Relaxed structures from a DFT study of interstitial Si in BeO (P63mc)

They can include metastable forms and reference structures, such as a clean host or a free molecule. Learned potentials proposed many of the starting structures, and made any amorphous part.

A periodic cell (Be112O112Si, charge +4), relaxed in r2SCAN:
225
Lattice="-1.3454 11.6517 -4.3705 -9.4179 6.991 4.3705 9.4179 -2.3303 8.741" pbc="T T T"
O -1.346 8.555 -2.718
O -2.674 10.894 -2.727
O 0.001 10.865 -2.674
O -4.002 13.204 -2.73
Be -1.36 10.076 -2.158
Be -2.719 12.405 -2.176
O 0.103 3.036 -0.482
O -1.317 5.414 -0.521
O -2.673 7.76 -0.535
O -0.002 7.785 -0.528
O -4.023 10.11 -0.538
O -1.346 10.101 -0.515
O 1.344 10.099 -0.516
O -5.367 12.44 -0.539
O -2.674 12.441 -0.538
O -6.723 14.772 -0.535
Be -1.391 3.896 0.048
Be -2.685 6.214 0.005
Be -0.024 6.268 0.005
Be -3.988 8.558 -0.023
Be -1.342 8.551 0.011
Be 1.351 8.551 0.014
Be -5.342 10.907 -0.023
Be -2.679 10.882 0.015
Be 2.682 10.876 0.014
Be -6.712 13.228 -0.015
Be -4.029 13.215 0.011
Be -8.069 15.532 0.002
Be 0.001 10.833 0.077
Be -1.356 13.2 0.067
Be -9.415 17.807 0.063
Si 1.348 2.163 0.739
O 1.347 3.734 1.552
O -5.36 6.181 1.622
O -3.991 8.552 1.624
O -8.069 10.914 1.638
O -9.424 13.226 1.643
O -6.712 13.224 1.641
O -4.021 3.871 1.652
O -1.338 3.884 1.677
O -2.677 6.212 1.658
O 0.013 6.207 1.659
O 2.685 6.205 1.659
O -1.331 8.545 1.662
O 1.351 8.542 1.666
O 4.035 8.546 1.657
O -5.381 10.882 1.654
O -2.692 10.881 1.662
O -0.002 10.864 1.693
O 2.679 10.88 1.658
O -4.037 13.207 1.659
O -1.351 13.209 1.682
O -8.068 15.543 1.655
O -5.382 15.547 1.653
O 0.115 1.597 1.754
O -6.71 8.55 1.763
Be -6.725 10.192 2.033
Be -5.19 7.665 2.099
Be -8.069 12.529 2.127
Be -2.71 3.097 2.206
Be -4.009 5.405 2.189
Be -1.35 5.459 2.212
Be 4.049 5.454 2.214
Be 1.348 5.59 2.244
Be -2.649 7.769 2.193
Be 0.005 7.796 2.204
Be 2.696 7.792 2.201
Be -4.014 10.105 2.186
Be -1.346 10.099 2.211
Be 1.345 10.099 2.212
Be 3.996 10.1 2.19
Be -2.696 12.429 2.207
Be 0.001 12.423 2.215
Be -5.373 12.453 2.188
Be -9.42 14.782 2.187
Be -6.718 14.78 2.185
Be -4.049 14.76 2.192
Be -8.055 17.067 2.213
Be -0.115 3.152 2.346
Be 2.811 3.151 2.346
Be 1.348 0.616 2.425
Be -6.649 8.433 3.413
O -5.333 7.733 3.742
O 4.023 0.789 3.832
O -2.684 3.111 3.845
O 5.381 3.114 3.847
O -4.034 5.435 3.836
O 1.348 5.435 3.84
O -6.739 5.465 3.839
O -2.689 7.773 3.841
O 5.388 7.764 3.838
O -4.063 10.093 3.839
O 4.04 10.101 3.838
O -5.404 12.403 3.849
O -8.069 12.525 3.795
O -6.719 14.774 3.842
O -4.049 14.75 3.838
O 0.002 3.13 3.901
O 2.693 3.129 3.9
O -1.342 5.445 3.855
O 4.037 5.443 3.857
O 0.004 7.765 3.854
O 2.695 7.764 3.851
O -6.825 10.028 3.89
O -1.353 10.096 3.852
O 1.35 10.096 3.854
O -2.702 12.421 3.851
O 0.001 12.427 3.854
O 1.347 0.753 3.953
O -8.07 7.865 3.979
Be -8.07 11.1 4.209
Be -2.707 15.505 4.349
Be 2.705 1.547 4.437
Be 5.375 1.563 4.38
Be -4.037 3.887 4.377
Be -1.372 3.905 4.418
Be 1.348 3.901 4.429
Be 4.067 3.904 4.418
Be -5.375 6.196 4.369
Be -2.697 6.223 4.376
Be -0.012 6.228 4.389
Be 2.709 6.227 4.388
Be 5.394 6.219 4.379
Be -4.025 8.547 4.368
Be 4.043 8.549 4.371
Be 6.727 8.528 4.368
Be -1.346 8.551 4.379
Be 1.349 8.553 4.38
Be -5.331 10.886 4.42
Be -2.685 10.873 4.382
Be 0.001 10.872 4.382
Be 2.693 10.872 4.38
Be 5.374 10.875 4.366
Be -4.035 13.201 4.38
Be -1.352 13.179 4.382
Be 1.357 13.179 4.38
Be -6.696 13.258 4.375
Be -5.382 15.548 4.372
O 6.688 -0.768 5.993
O 5.385 1.555 6.027
O -1.354 3.892 6.045
O 4.051 3.89 6.046
O 6.736 3.886 6.028
O -5.395 6.233 6.013
O -2.695 6.223 6.026
O 5.389 6.222 6.03
O -4.064 8.547 6.013
O -1.348 8.547 6.03
O 1.348 8.55 6.038
O 4.044 8.549 6.024
O -5.384 10.873 6.049
O -2.696 10.871 6.028
O 0.002 10.879 6.029
O 2.703 10.878 6.027
O -4.047 13.195 6.028
O -1.349 13.205 6.029
O 1.351 13.206 6.027
O -2.704 15.503 5.992
O 2.697 1.557 6.051
O 1.348 3.904 6.07
O 0.009 6.214 6.062
O 2.687 6.214 6.063
O -6.838 8.588 6.125
Be 1.347 5.443 6.517
Be -0.004 7.793 6.539
Be 2.699 7.794 6.535
Be 1.349 10.118 6.548
Be 4.04 0.774 6.575
Be 6.711 0.782 6.553
Be -0.016 3.101 6.568
Be 2.711 3.1 6.568
Be 5.399 3.104 6.563
Be 8.072 3.133 6.557
Be -4.038 5.44 6.554
Be -1.368 5.438 6.551
Be 4.065 5.436 6.551
Be 6.736 5.438 6.556
Be -5.349 7.744 6.565
Be -2.693 7.773 6.551
Be 5.387 7.774 6.551
Be -4.008 10.095 6.577
Be -1.341 10.108 6.554
Be 4.04 10.103 6.551
Be -2.689 12.424 6.564
Be 0.002 12.429 6.559
Be 2.694 12.427 6.558
Be -4.057 14.732 6.559
Be -1.352 14.738 6.558
O 8.03 -1.588 8.11
O 4.051 0.772 8.217
O 6.76 0.77 8.206
O -0.008 3.095 8.205
O 2.704 3.095 8.204
O 5.402 3.097 8.209
O -4.049 5.446 8.2
O -1.358 5.442 8.219
O 4.055 5.44 8.219
O -2.699 7.781 8.202
O -0.005 7.783 8.225
O 2.704 7.784 8.223
O -1.346 10.109 8.208
O 1.351 10.116 8.205
O -2.687 12.436 8.213
O 0.002 12.444 8.209
O -1.329 14.787 8.209
O 1.349 5.462 8.4
Be -0.081 6.258 8.627
Be 2.776 6.256 8.611
Be 5.384 1.546 8.746
Be 1.349 3.756 8.704
Be 4.058 3.852 8.72
Be -2.734 6.232 8.717
Be -1.378 8.579 8.718
Be 1.349 8.59 8.682
Be -2.686 10.887 8.747
Be -0.006 10.897 8.727
Be -1.343 13.203 8.743
Be 1.351 5.395 10.183
O 1.349 3.856 10.363
O -1.34 8.553 10.396
O -0.009 6.221 10.498
Be -1.535 5.333 10.841
Be 0.004 7.863 10.774
Be 2.704 3.086 10.928
Be -0.071 6.103 12.151

A periodic cell (Be52O52Si, charge -2), relaxed in r2SCAN with forces of up to 0.12 eV/Å left:
105
Lattice="6.7271 6.991 0 -2.6908 9.3213 0 4.0363 2.3303 8.741" pbc="T T T"
Be -0.065 1.386 0.041
Be 1.36 3.392 0.005
Be 0.058 10.688 0.032
Be 5.415 10.854 0.002
Be 1.32 13.131 0.019
O 1.345 5.957 0.121
Be -0.121 6.366 0.136
Be 2.819 6.35 0.124
O 1.361 3.806 1.6
O -1.352 8.532 1.639
O 1.35 8.504 1.64
O 2.68 10.866 1.627
O 5.386 10.894 1.637
O 3.994 13.189 1.647
O 4.026 3.855 1.665
O 5.405 6.2 1.682
O 6.718 8.489 1.708
O 4.063 8.566 1.665
O 0.012 10.799 1.674
Be 1.351 5.483 1.796
O -0.141 6.276 1.776
O 2.838 6.275 1.757
Be 4.044 10.135 2.137
Be 6.728 10.115 2.138
Be 2.691 3.071 2.19
Be 4.062 5.411 2.219
Be 5.377 7.742 2.21
Be -0.02 7.782 2.245
Be 2.699 7.778 2.215
Be -1.329 10.053 2.189
Be 1.359 10.065 2.197
Be 2.673 12.42 2.185
Be 5.333 12.439 2.222
Be 4.048 14.734 2.177
O 4.036 10.175 3.747
O 6.735 10.175 3.74
O 2.678 3.103 3.818
O 4.023 5.406 3.82
O 1.352 5.47 3.836
O 8.102 7.748 3.8
O 2.66 7.793 3.816
O 1.363 10.105 3.82
O 2.679 12.441 3.832
O 4.067 14.733 3.794
O -0.012 7.794 3.859
O 5.378 7.782 3.944
O 5.368 12.438 3.853
Be 6.866 8.65 4.22
Be 3.908 8.654 4.236
Be 1.368 3.956 4.333
Be 5.39 10.908 4.337
Be 4.015 3.872 4.395
Be 5.386 6.091 4.351
Be 2.682 6.224 4.354
Be 1.324 8.562 4.44
Be 0.008 10.872 4.421
Be 2.671 10.903 4.367
Be 4.036 13.194 4.398
Be 6.752 13.216 4.353
Be 5.371 15.536 4.402
O 5.39 5.801 5.85
Be 5.396 8.26 5.806
O 3.904 8.815 5.768
O 6.882 8.815 5.757
O 4 3.82 6.028
O 2.752 6.234 6.014
O 1.238 8.606 5.998
O 9.453 8.582 5.99
O 2.659 10.922 5.998
O 5.406 10.897 5.991
O 8.119 10.971 6.003
O 4.068 13.107 6.03
O 6.737 13.228 6.021
O 5.308 15.507 6.027
Be 2.676 3.053 6.532
Be 1.278 10.087 6.519
Be 3.982 10.202 6.517
Be 6.808 10.207 6.509
Be 2.664 12.417 6.548
Be 5.416 12.42 6.548
Be 8.119 12.508 6.536
Be 6.729 14.811 6.538
Be 4.043 5.371 6.579
Be 4.027 14.671 6.593
Be 3.327 7.606 6.725
Be 7.475 7.597 6.716
Si 5.389 7.213 7.466
O 9.376 10.003 8.222
O 3.981 10.158 8.166
O 6.81 10.15 8.168
O 5.437 12.33 8.203
O 2.669 12.37 8.222
O 8.089 12.452 8.203
O 6.725 14.741 8.204
O 8.054 17.064 8.213
O 3.9 5.156 8.286
O 8.058 7.734 8.285
O 2.7 7.789 8.268
O 4.173 14.455 8.274
Be 9.401 8.48 8.726
Be 5.407 10.805 8.717
Be 2.65 10.856 8.725
Be 8.115 10.903 8.72
Be 6.732 13.192 8.715
Be 8.054 15.51 8.702

A periodic cell (Be52O52Si, charge -2), relaxed in r2SCAN:
105
Lattice="6.7271 6.991 0 -2.6908 9.3213 0 4.0363 2.3303 8.741" pbc="T T T"
Be -0.025 6.197 0.023
Be 1.325 8.544 0.016
Be 4.014 8.542 0.009
Be 2.679 10.866 0.003
Be 4.026 13.187 0.019
O 6.619 8.634 1.446
O 0.087 10.956 1.446
O 1.332 3.865 1.629
O 4.064 3.925 1.598
O 5.389 6.238 1.644
O -1.35 8.491 1.557
O 3.995 8.549 1.644
O 2.674 10.872 1.636
O 5.332 10.895 1.603
O 4.026 13.193 1.645
O -0.018 6.189 1.654
O 2.67 6.21 1.651
O 1.306 8.548 1.658
Be -1.354 10.232 1.762
Be 2.729 3.119 2.129
Be 6.675 10.101 2.14
Be 1.338 5.397 2.204
Be 4.042 5.461 2.169
Be -0.031 7.753 2.207
Be 2.655 7.763 2.191
Be 5.396 7.797 2.194
Be 1.289 10.113 2.2
Be 4.006 10.095 2.175
Be 2.68 12.426 2.166
Be 5.36 12.419 2.182
Be 4.034 14.765 2.185
O 2.866 3.186 3.724
Si 8.032 7.607 3.667
O 6.55 10.175 3.728
O 1.358 5.338 3.832
O 4.053 5.47 3.817
O 0.027 7.573 3.844
O 2.606 7.743 3.83
O 5.177 7.803 3.835
O 1.473 10.098 3.845
O 4.009 10.096 3.827
O 2.704 12.398 3.825
O 5.35 12.407 3.831
O 3.976 14.607 3.83
Be 4.088 3.94 4.326
Be 2.659 6.174 4.339
Be 5.42 6.268 4.347
Be 5.324 10.89 4.343
Be 1.343 3.589 4.391
Be 1.255 8.541 4.363
Be 3.908 8.537 4.367
Be 2.727 10.867 4.374
Be 4.009 13.143 4.364
Be 6.766 13.074 4.362
Be 6.48 8.662 4.479
Be 0.206 11.002 4.476
Be 5.385 15.207 4.541
O 8.067 8.924 4.788
O 4.05 3.902 6
O 2.666 6.197 6.002
O 5.359 6.217 6.009
O 1.318 8.515 6.031
O 3.94 8.531 6.031
O 2.744 10.864 6.034
O 5.362 10.877 6.01
O 4.025 13.19 6.026
O 6.727 13.164 6.024
O 8.059 10.862 6.077
O 5.376 15.447 6.131
O 6.468 8.563 6.19
O 0.239 10.887 6.176
Be 8.062 7.869 6.254
Be 4.023 5.446 6.506
Be 2.64 7.742 6.545
Be 2.685 12.414 6.533
Be 5.381 12.412 6.533
Be 8.063 12.393 6.548
Be 2.712 3.096 6.574
Be 5.263 7.738 6.617
Be 1.425 10.049 6.611
Be 4.048 10.077 6.552
Be 6.678 10.092 6.605
Be 6.725 14.728 6.59
Be 4.002 14.769 6.562
O 4.01 5.463 8.14
O 6.697 5.466 8.172
O 2.666 7.758 8.199
O 8.061 7.796 8.195
O 4.045 10.076 8.195
O 6.699 10.11 8.245
O 9.385 10.103 8.19
O 2.676 12.423 8.177
O 5.39 12.412 8.161
O 8.057 12.423 8.202
O 6.726 14.741 8.22
O 8.091 17.047 8.236
O 5.325 7.744 8.255
Be 3.971 3.919 8.632
Be 4.073 13.239 8.629
Be 5.353 6.205 8.74
Be 6.716 8.529 8.721
Be 9.402 8.538 8.71
Be 2.691 10.833 8.708
Be 9.39 13.206 8.72
Be 5.378 15.581 8.689

A periodic cell (Be52O52Si, charge +3, net moment 1 μB), relaxed in r2SCAN with forces of up to 0.15 eV/Å left:
105
Lattice="6.7271 6.991 0 -2.6908 9.3213 0 4.0363 2.3303 8.741" pbc="T T T"
Be 1.349 3.904 0.001
Be 2.697 6.226 0.009
Be 2.696 10.879 0.009
Be 1.355 13.208 0.011
O -1.247 8.485 1.546
O 5.369 6.212 1.628
O 6.72 8.663 1.553
O 1.358 3.901 1.661
O 4.03 3.879 1.667
O 0.015 6.207 1.651
O 2.701 6.222 1.661
O 1.369 8.546 1.661
O 4.045 8.564 1.652
O -0.055 10.842 1.675
O 2.681 10.88 1.667
O 5.374 10.909 1.656
O 4.034 13.211 1.652
Be 5.325 7.779 2.061
Si -1.441 10.044 2.11
Be 4.01 14.713 2.058
Be 2.693 3.176 2.213
Be 4.015 5.43 2.179
Be 1.361 5.452 2.185
Be 0.108 7.699 2.183
Be 2.712 7.767 2.186
Be 1.414 10.065 2.215
Be 4.041 10.123 2.187
Be 6.715 10.234 2.182
Be 2.684 12.426 2.193
Be 5.384 12.45 2.186
Be 6.683 6.968 3.53
O 2.688 3.098 3.846
O 1.352 5.441 3.837
O 4.008 5.426 3.848
O 0.039 7.754 3.834
O 2.717 7.774 3.839
O 1.351 10.1 3.847
O 4.049 10.105 3.841
O 6.724 10.146 3.832
O 2.695 12.444 3.849
O 5.379 12.461 3.841
O 5.431 7.757 3.871
O 8.075 7.772 3.875
O 4.047 14.811 3.877
Be 1.363 3.919 4.394
Be 4.029 3.873 4.389
Be 2.661 6.224 4.385
Be 1.387 8.543 4.393
Be 3.99 8.585 4.401
Be 0.097 10.925 4.441
Be 2.706 10.885 4.383
Be 5.363 10.926 4.384
Be 4.034 13.158 4.402
Be 6.752 13.174 4.39
Be 5.193 6.118 4.54
Be 6.654 8.775 4.537
Be 5.542 15.364 4.54
O 4.034 3.893 6.033
O 2.69 6.225 6.022
O 1.353 8.546 6.025
O 4.051 8.546 6.015
O 9.422 8.55 6.034
O 2.698 10.881 6.026
O 5.392 10.89 6.019
O 8.074 10.887 6.026
O 4.039 13.22 6.029
O 6.732 13.215 6.028
O 5.372 6.215 6.069
O 6.731 8.572 6.063
O 5.399 15.531 6.066
Be 4.06 10.101 6.541
Be 2.691 12.433 6.529
Be 2.679 3.121 6.556
Be 4.002 5.45 6.585
Be 2.699 7.772 6.565
Be 5.373 7.784 6.603
Be 8.086 7.78 6.593
Be 1.355 10.091 6.553
Be 6.734 10.143 6.602
Be 5.397 12.434 6.561
Be 8.076 12.441 6.567
Be 6.764 14.745 6.607
Be 4.036 14.755 6.597
O 6.729 5.437 8.227
O 4.031 5.468 8.2
O 2.698 7.782 8.208
O 5.394 7.775 8.221
O 8.075 7.768 8.213
O 4.067 10.091 8.177
O 6.735 10.113 8.223
O 9.416 10.108 8.203
O 2.692 12.432 8.208
O 5.381 12.435 8.216
O 8.074 12.443 8.214
O 6.734 14.759 8.228
O 8.077 17.089 8.2
Be 4.015 3.931 8.596
Be 2.724 10.836 8.584
Be 4.048 8.542 8.733
Be 9.41 8.544 8.694
Be 5.396 10.878 8.736
Be 8.064 10.901 8.726
Be 4.056 13.214 8.654
Be 9.407 13.232 8.737
Be 8.079 15.524 8.725

A periodic cell (Be52O52Si, charge +4), relaxed in HSE06:
105
Lattice="6.7271 6.991 0 -2.6908 9.3213 0 4.0363 2.3303 8.741" pbc="T T T"
Be 1.353 3.9 0.042
Be 0.002 6.205 0.032
Be 2.665 6.225 0.041
Be 1.318 8.546 0.024
Be 2.691 10.869 0.022
Be 5.386 10.868 0.026
Be 1.354 13.214 0.038
Be 5.283 7.845 1.341
Be -1.231 10.105 1.28
Be 4.107 14.65 1.287
O 3.971 8.584 1.591
O 0.053 10.902 1.591
O 4.048 13.141 1.584
O 1.337 3.863 1.682
O 4.054 3.912 1.686
O -0.013 6.239 1.673
O 2.713 6.219 1.681
O 5.493 6.27 1.73
O 1.299 8.548 1.674
O 5.402 10.843 1.673
O 2.688 10.878 1.678
O 6.74 8.412 1.768
O -1.455 8.612 1.837
Be 2.69 3.119 2.198
Be 1.343 5.441 2.204
Be 2.666 7.765 2.196
Be 1.351 10.091 2.195
Be 4.036 10.114 2.195
Be 2.688 12.429 2.192
Be 5.401 12.417 2.194
Be 4.013 5.43 2.256
Be 0.009 7.756 2.262
Be 6.736 10.118 2.256
Si 6.751 6.988 2.929
O 1.345 5.435 3.846
O 2.714 7.768 3.835
O 5.369 12.452 3.833
O 2.678 3.084 3.861
O 4.037 5.428 3.889
O 5.508 7.693 3.913
O 0.01 7.768 3.89
O 1.33 10.101 3.875
O 4.035 10.088 3.855
O 6.721 10.101 3.883
O 2.698 12.438 3.877
O 4.033 14.9 3.942
O 7.955 7.706 3.959
Be -0.024 10.867 4.343
Be 2.695 10.869 4.302
Be 4.053 13.223 4.348
Be 1.337 3.904 4.384
Be 4.016 3.873 4.366
Be 2.671 6.216 4.382
Be 1.37 8.523 4.38
Be 4.035 8.537 4.354
Be 5.374 10.902 4.376
Be 6.735 13.191 4.386
Be 5.291 6.166 4.558
Be 6.715 8.657 4.565
Be 5.483 15.477 4.566
O 2.687 6.216 6.023
O 1.353 8.532 6.041
O 4.059 8.526 6
O 5.384 10.886 6.013
O 8.067 10.88 6.048
O 4.044 13.233 6.018
O 6.727 13.203 6.023
O 4.022 3.88 6.094
O 5.365 6.21 6.12
O 9.396 8.54 6.061
O 6.716 8.566 6.126
O 5.401 15.531 6.121
O 2.678 10.88 6.209
Be 1.293 10.047 6.426
Be 2.72 12.491 6.408
Be 2.648 3.112 6.457
Be 2.715 7.753 6.548
Be 4.132 10.038 6.521
Be 5.404 12.428 6.545
Be 4.005 5.483 6.579
Be 5.372 7.769 6.63
Be 8.036 7.757 6.602
Be 6.711 10.126 6.595
Be 8.068 12.452 6.551
Be 6.735 14.722 6.591
Be 4.04 14.775 6.606
Be 2.73 10.847 8.031
O 4.035 5.443 8.226
O 6.74 5.468 8.23
O 2.72 7.74 8.194
O 8.066 7.775 8.245
O 4.057 10.073 8.18
O 6.689 10.107 8.223
O 5.405 12.419 8.193
O 8.07 12.46 8.2
O 6.713 14.735 8.22
O 5.377 7.768 8.26
O 9.398 10.108 8.343
O 2.716 12.435 8.332
O 8.074 17.067 8.334
Be 4.04 3.926 8.411
Be 9.375 8.519 8.54
Be 7.908 10.976 8.695
Be 4.204 13.298 8.696
Be 8.084 15.344 8.688

A periodic cell (Be52O52Si, charge +3, net moment 1 μB), relaxed in HSE06:
105
Lattice="6.7271 6.991 0 -2.6908 9.3213 0 4.0363 2.3303 8.741" pbc="T T T"
Be -0.003 1.564 0.018
Be 1.352 3.888 0.012
Be 0.023 6.21 0.047
Be 2.693 6.217 0.01
Be 5.352 6.238 0.05
Be -1.344 8.572 0.041
Be 1.379 8.562 0.026
Be 5.408 10.852 0.026
Be 1.337 13.222 0.004
Be 4.033 13.206 0.043
O 2.696 6.215 1.65
O 4.044 8.547 1.644
O -0.022 10.898 1.625
O 5.413 10.889 1.642
O 1.353 3.898 1.653
O 4.043 3.889 1.657
O 0.008 6.227 1.667
O 5.38 6.219 1.672
O -1.347 8.555 1.664
O 1.349 8.554 1.655
O 6.725 8.555 1.655
O 2.697 10.881 1.657
O 4.04 13.209 1.673
Be 1.299 10.115 2.038
Be 4.089 10.102 2.04
Be 2.699 7.755 2.139
Be 2.691 12.453 2.099
Be 2.684 3.127 2.173
Be 1.354 5.443 2.191
Be 4.037 5.443 2.189
Be -0.012 7.771 2.175
Be 5.398 7.768 2.171
Be -1.36 10.111 2.179
Be 6.753 10.104 2.182
Be 5.401 12.441 2.188
Be 4.036 14.772 2.198
O 1.245 10.156 3.734
O 4.143 10.151 3.738
O 2.689 3.127 3.841
O 1.351 5.45 3.848
O 4.045 5.429 3.848
O -0.004 7.783 3.839
O 2.695 7.752 3.812
O 5.385 7.769 3.836
O 8.049 7.778 3.839
O 6.753 10.107 3.841
O 2.698 12.366 3.859
O 5.403 12.45 3.851
O 4.036 14.755 3.851
Be 1.32 8.507 4.244
Be 4.067 8.498 4.249
Si 2.694 10.767 4.288
Be 1.353 3.906 4.373
Be 3.983 3.921 4.395
Be 2.695 6.19 4.363
Be 5.386 6.209 4.377
Be 6.72 8.556 4.372
Be -0.115 10.934 4.367
Be 5.502 10.932 4.37
Be 4.106 13.25 4.401
Be 6.75 13.221 4.377
Be 5.371 15.553 4.376
Be 2.691 9.271 5.719
O 4.049 3.877 6.026
O 2.699 6.183 6.032
O 5.38 6.225 6.027
O 6.706 8.555 6.027
O 9.381 8.568 6.018
O 5.423 10.903 6.022
O 8.082 10.883 6.028
O 4.044 13.211 6.032
O 6.744 13.23 6.034
O 5.393 15.55 6.028
O 1.383 8.583 6.063
O 4 8.58 6.059
O 2.697 10.874 6.052
Be 2.681 3.139 6.582
Be 4.058 5.425 6.574
Be 5.431 7.737 6.593
Be 8.03 7.775 6.574
Be 6.773 10.1 6.572
Be 8.066 12.41 6.573
Be 2.7 12.54 6.625
Be 5.407 12.464 6.579
Be 6.678 14.743 6.591
Be 4.043 14.782 6.568
Be 2.696 7.562 6.724
Be 4.263 10.149 6.716
Be 1.121 10.151 6.722
O 4.047 5.438 8.207
O 6.733 5.453 8.201
O 5.38 7.776 8.209
O 8.073 7.778 8.211
O 4.055 10.114 8.248
O 6.732 10.104 8.21
O 9.423 10.102 8.214
O 2.693 12.437 8.214
O 5.39 12.441 8.217
O 8.082 12.435 8.22
O 6.736 14.772 8.216
O 2.697 7.76 8.257
O 8.06 17.103 8.253
Be 8.08 10.872 8.732
Be 4.032 13.233 8.734
Be 6.738 13.214 8.721

A periodic cell (Be52O52Si, charge +2), relaxed in HSE06:
105
Lattice="6.7271 6.991 0 -2.6908 9.3213 0 4.0363 2.3303 8.741" pbc="T T T"
Be -0.007 1.577 0.03
Be 1.353 3.891 0
Be 2.689 6.215 0.004
Be 1.397 8.546 0.036
Be -1.346 8.571 0.034
Be 0.025 6.206 0.057
Be 5.336 6.234 0.08
Be 4.03 13.199 0.051
O 1.359 3.897 1.649
O 1.362 8.534 1.643
O 4.048 8.523 1.601
O -0.038 10.913 1.602
O 5.439 10.903 1.587
O 4.045 3.885 1.651
O 0.008 6.213 1.683
O 2.695 6.208 1.65
O 5.369 6.219 1.701
O -1.347 8.553 1.682
O 6.711 8.559 1.67
O 2.698 10.868 1.65
O 4.043 13.191 1.684
Be 1.26 10.092 1.989
Be 4.136 10.079 1.97
Be 2.706 7.752 2.145
Be 2.692 12.448 2.1
Be 2.686 3.122 2.172
Be 1.356 5.439 2.195
Be 4.033 5.435 2.201
Be -0.004 7.766 2.178
Be 5.387 7.767 2.187
Be -1.366 10.111 2.177
Be 6.754 10.11 2.176
Be 5.404 12.429 2.19
Be 4.036 14.762 2.204
O 1.173 10.106 3.597
O 4.221 10.1 3.581
O 2.692 3.114 3.84
O 1.357 5.446 3.849
O -0.001 7.769 3.845
O 2.701 7.759 3.807
O 5.379 7.76 3.847
O 8.04 7.772 3.841
O 6.762 10.109 3.84
O 2.697 12.32 3.834
O 4.044 5.409 3.855
O 5.402 12.433 3.853
O 4.032 14.734 3.859
Si 2.701 10.644 4.074
Be 1.324 8.52 4.28
Be 4.063 8.519 4.29
Be 1.359 3.9 4.374
Be 4 3.884 4.402
Be 2.7 6.199 4.366
Be 5.384 6.202 4.379
Be 6.718 8.552 4.371
Be -0.091 10.908 4.357
Be 5.478 10.907 4.358
Be 4.086 13.211 4.407
Be 6.747 13.214 4.376
Be 5.372 15.541 4.373
Be 2.69 9.536 5.714
O 4.053 3.869 6.03
O 2.701 6.213 6.027
O 5.377 6.236 6.024
O 1.407 8.624 6.036
O 3.979 8.626 6.037
O 6.71 8.558 6.023
O 9.405 8.562 6.025
O 5.395 10.9 6.025
O 8.082 10.889 6.025
O 4.031 13.199 6.038
O 6.745 13.238 6.032
O 5.393 15.55 6.025
O 2.687 10.853 6.545
Be 2.688 3.132 6.573
Be 4.057 5.429 6.563
Be 2.697 7.663 6.648
Be 5.405 7.767 6.578
Be 8.046 7.779 6.568
Be 6.755 10.104 6.559
Be 8.075 12.428 6.561
Be 5.398 12.462 6.57
Be 4.037 14.776 6.558
Be 6.707 14.772 6.574
Be 2.691 12.466 6.664
Be 1.188 10.222 6.807
Be 4.191 10.218 6.796
O 4.048 5.446 8.194
O 6.736 5.464 8.191
O 2.697 7.785 8.224
O 5.378 7.775 8.204
O 8.065 7.779 8.212
O 6.741 10.099 8.196
O 9.43 10.096 8.21
O 5.388 12.436 8.217
O 8.084 12.437 8.208
O 6.735 14.766 8.209
O 4.103 10.091 8.34
O 2.684 12.487 8.283
O 8.004 17.082 8.355
Be 8.087 10.861 8.708
Be 4.02 13.25 8.731
Be 6.735 13.211 8.701
Be 9.454 13.213 8.719
Be 5.376 15.553 8.735

A periodic cell (Be52O52Si, charge +1, net moment 1 μB), relaxed in HSE06:
105
Lattice="6.7271 6.991 0 -2.6908 9.3213 0 4.0363 2.3303 8.741" pbc="T T T"
Be 0.002 1.567 0.021
Be 2.685 6.212 0.002
Be 0.04 6.187 0.077
Be 5.314 6.233 0.089
Be 1.419 8.552 0.056
Be 4.017 13.184 0.053
O 1.351 3.893 1.646
O 4.024 3.905 1.611
O 2.688 6.214 1.643
O 4.046 8.542 1.607
O -0.024 10.911 1.601
O 2.698 10.889 1.585
O 5.428 10.897 1.596
O 0.014 6.21 1.697
O 5.356 6.236 1.708
O -1.34 8.556 1.655
O 1.378 8.56 1.662
O 6.714 8.559 1.666
O 4.059 13.202 1.661
Be 1.306 10.128 2.028
Be 4.091 10.11 2.004
Be 2.687 12.466 2.063
Be 2.687 3.123 2.161
Be 1.355 5.438 2.198
Be 4.026 5.441 2.195
Be 0.004 7.786 2.175
Be 2.708 7.759 2.151
Be 5.379 7.786 2.198
Be -1.354 10.106 2.162
Be 6.743 10.108 2.179
Be 5.399 12.433 2.19
Be 4.045 14.774 2.182
O 4.171 10.147 3.602
O 1.229 10.165 3.628
O 2.685 12.473 3.673
O 2.685 3.126 3.826
O 1.355 5.445 3.847
O 4.036 5.43 3.846
O 2.702 7.736 3.791
O 0.026 7.801 3.846
O 8.051 7.788 3.834
O 6.745 10.118 3.839
O 5.401 12.451 3.845
O 4.043 14.768 3.843
O 5.359 7.795 3.854
Be 1.389 8.587 4.274
Be 4 8.585 4.288
Si 2.715 10.8 4.296
Be -0.058 10.914 4.346
Be 1.354 3.899 4.367
Be 4.023 3.889 4.363
Be 2.699 6.203 4.359
Be 5.38 6.225 4.364
Be 6.712 8.56 4.366
Be 5.44 10.915 4.353
Be 4.055 13.222 4.365
Be 6.749 13.234 4.365
Be 5.387 15.554 4.363
Be 2.693 9.466 5.791
O 4.056 3.855 6.014
O 2.702 6.192 6.025
O 5.378 6.224 6.015
O 9.41 8.546 6.031
O 6.709 8.551 6.022
O 5.394 10.878 6.034
O 8.084 10.874 6.019
O 4.03 13.193 6.018
O 6.741 13.222 6.021
O 5.391 15.545 6.018
O 1.393 8.577 6.083
O 3.995 8.577 6.088
Be 4.034 14.759 6.544
Be 2.699 3.117 6.563
Be 4.063 5.407 6.555
Be 5.401 7.751 6.577
Be 8.043 7.773 6.56
Be 6.758 10.098 6.56
Be 2.696 12.389 6.604
Be 5.387 12.447 6.552
Be 8.073 12.414 6.551
Be 6.706 14.756 6.564
Be 2.7 7.625 6.674
Be 1.162 10.161 6.838
Be 4.218 10.158 6.832
O 2.687 10.719 6.762
O 4.045 5.439 8.192
O 6.731 5.452 8.18
O 2.7 7.772 8.242
O 5.386 7.753 8.21
O 8.049 7.78 8.202
O 6.758 10.098 8.199
O 9.431 10.093 8.208
O 5.383 12.424 8.197
O 8.087 12.431 8.192
O 6.721 14.755 8.195
O 2.687 12.492 8.262
O 4.172 10.053 8.384
O 7.935 17.053 8.39
Be 5.391 6.207 8.738
Be 2.691 10.876 8.68
Be 8.095 10.867 8.713
Be 4.023 13.235 8.722
Be 6.728 13.207 8.691
Be 9.448 13.199 8.731
Be 5.365 15.551 8.717
